Computed properties of SbNbP2Cl2 (P-6m2)

This crystal was derived from SbVP2Br2 (P-6m2; itself made from WSe2 by substitution) by replacing Br by Cl, then replacing V by Nb.

How was it computed?
PBE+D3(BJ): plane-wave DFT (VASP), gave the structure

Computing times, on virtual CPUs of a shared server
Method | k-points | One run
PBE+D3(BJ) (VASP) | 12×12×3 | 2.2 min on 1 CPU
One run is the wall time to compute the 6-atom cell from scratch, at fixed geometry with those k-points, plus any analysis of its bands, orbitals and charges, which differs between methods.

A machine-learned potential finds that this structure, once disturbed, distorts and gains at least 126 meV per atom. The density of states is a broadened average over interpolated bands, and can be 20% or more from the value at the Fermi level itself. The formation energy's elemental references include orthorhombic P.

Where are the atoms?
data_SbNbP2Cl2
_symmetry_space_group_name_H-M 'P-6m2'
_symmetry_Int_Tables_number 187
_cell_length_a 3.702
_cell_length_b 3.702
_cell_length_c 11.973
_cell_angle_alpha 90
_cell_angle_beta 90
_cell_angle_gamma 120
loop_
_atom_site_label
_atom_site_fract_x
_atom_site_fract_y
_atom_site_fract_z
P1 0.6667 0.3333 0.099
Nb1 0.3333 0.6667 0
Cl1 0.3333 0.6667 0.3351
Sb1 0.6667 0.3333 0.5

What does the calculation predict?
Formation energy (eV/atom): PBE+D3(BJ) gives −0.312
Volume per atom (Å³): PBE+D3(BJ) gives 23.68
Density of states at E_F (states/eV per atom): PBE+D3(BJ) gives 0.50

It has no band gap in PBE+D3(BJ).